Crystal record: Mg3Fe2Ga7 (C2/c)

The starting structure is that of Mg3Co2Ga7 (C2/c), with Co replaced by Fe.

Method
VASP relaxed the atoms and the lattice in PBE, with PBE PAW potentials (Mg, Fe_pv, Ga_d), a 520 eV cutoff, Gaussian smearing of 0.1 eV and 4×4×3 k-points along the computed cell's own vectors. The spins are collinear and spin–orbit coupling is left out, so no moment has an orbital part. An atom's moment is the part within a sphere round it, so the atoms' moments needn't add up to the cell's.

Computing times, on virtual CPUs of a shared Intel Xeon server
Method | k-points | Work | Runs | Total CPU time
PBE (VASP) | 4×4×3 | 1 cell of 24 atoms, relaxed | 4 | 4.3 h
A total includes any relaxation, mostly from another method's geometry, and further runs for band edges, spin states, other properties or references, whose cells and meshes can differ.

The PBE formation energy is against the pure elements, each relaxed by the same method, and has no fitted corrections. In a test on known compounds, such values lay typically 0.05 eV per atom from measured enthalpies, and over 0.18 in one case of ten. It doesn't show whether the crystal is stable against other compounds.

Structure
The crystal is monoclinic, C2/c (No. 15), with a = 9.120 Å, b = 9.419 Å, c = 9.550 Å, β = 92.6°. These and the sites are of the conventional cell, and the computed one has 24 atoms.

Element | Site | Position | Spin moment in PBE (μB)
Mg | 8f | 0.3031, 0.0488, 0.1969 | 0.00
Mg | 4e | 0, 0.1598, 3/4 | 0.00
Fe | 8f | 0.2393, 0.2686, 0.3532 | 0.00
Ga | 4e | 0, 0.2353, 1/4 | 0.00
Ga | 8f | 0.0726, 0.6218, 0.0196 | 0.00
Ga | 8f | 0.2305, 0.3285, 0.1061 | 0.00
Ga | 8f | 0.1183, 0.0741, 0.4810 | 0.00

Results
Property | Method and value
Net spin moment of the 24-atom cell | PBE gives 0.00 μB
Formation energy | PBE gives −0.177 eV/atom
Volume | PBE gives 17.07 Å³ per atom

In PBE the state given has no atom with a moment of 0.1 μB or more, and no gap or one of under 0.1 eV. Its spins started with sizes of 3 μB on Fe. The crystal was first relaxed from a start with parallel spins, and two other patterns of signs were then tried at that geometry. Both ended with much the same moments as the first. An order that wasn't tried may lie lower. The relaxation kept the symmetry of the atoms and their starting spins. Any distortions of under 0.02 Å were then averaged out.